Magnetic moments of Ca4GdGe2Si (I4/mcm)

The starting structure is that of Ca5Ge3 (I4/mcm), with the Ca on one of its sites replaced by Gd, and the Ge on one of its sites replaced by Si.

VASP relaxed the atoms and the lattice in PBE+U, with PBE PAW potentials (Si, Ca_pv, Ge_d, Gd), a 520 eV cutoff, Gaussian smearing of 0.1 eV, U = 6 eV on Gd f and 5×5×5 k-points along the computed cell's own vectors. The spins are collinear and spin–orbit coupling is left out, so no moment has an orbital part. An atom's moment is the part within a sphere round it, so the atoms' moments needn't add up to the cell's. In a test, a search of spin orders like the one below ended with antiparallel spins for three in four known antiferromagnets, and with parallel ones for seven in eight ferromagnets.

Computing times, on virtual CPUs of a shared Intel Xeon server
Method | k-points | Work | Runs | Total CPU time
PBE+U (VASP) | 5×5×5 | 1 cell of 16 atoms, relaxed | 5 | 9.2 h
A total includes any relaxation, mostly from another method's geometry, and further runs for band edges, spin states, other properties or references, whose cells and meshes can differ.

The PBE+U formation energy is against the pure elements, each relaxed by the same method, and has no fitted corrections. In a test on known compounds, such values lay typically 0.05 eV per atom from measured enthalpies, and over 0.18 in one case of ten. It doesn't show whether the crystal is stable against other compounds.

The crystal is tetragonal (I4/mcm). Its 16-atom cell in extended XYZ format, in Å:
16
Lattice="-3.8424 3.8424 7.3309 3.8424 -3.8424 7.3309 3.8424 3.8424 -7.3309" pbc="T T T"
Si 0 0 3.665
Si 0 0 10.996
Ca 1.334 5.176 2.141
Ca 2.509 1.334 2.141
Ca 1.334 2.509 9.472
Ca 1.334 2.509 5.19
Ca 2.509 1.334 -2.141
Ca 1.334 5.176 -2.141
Ca 2.509 -1.334 5.19
Ca 2.509 -1.334 9.472
Ge -0.936 2.907 7.331
Ge 0.936 2.907 0
Ge 2.907 0.936 7.331
Ge 4.778 0.936 0
Gd 0 0 0
Gd 0 0 7.331

Spin moments in μB, in the same order of atoms:
PBE+U: 0.00 0.00 0.00 0.00 0.00 0.00 0.00 0.00 0.00 0.00 0.00 0.00 0.00 0.00 7.00 −7.00

Net spin moment of the 16-atom cell: PBE+U gives 0.00 μB
Formation energy: PBE+U gives −0.554 eV/atom
Volume: PBE+U gives 27.06 Å³ per atom

In PBE+U the state given has antiparallel spins that cancel, and no gap or one of under 0.1 eV. Its spins started with sizes of 7 μB on Gd. The crystal was first relaxed from a start with parallel spins, and one other pattern of signs was then tried at that geometry. That lay 1 meV per atom of Gd below the first state, so it was relaxed in its turn and is the one given. The first had parallel spins, with a net moment of 15.12 μB for this cell. So small a difference leaves the true order open. The relaxation kept the symmetry of the atoms and their starting spins. Any distortions of under 0.02 Å were then averaged out.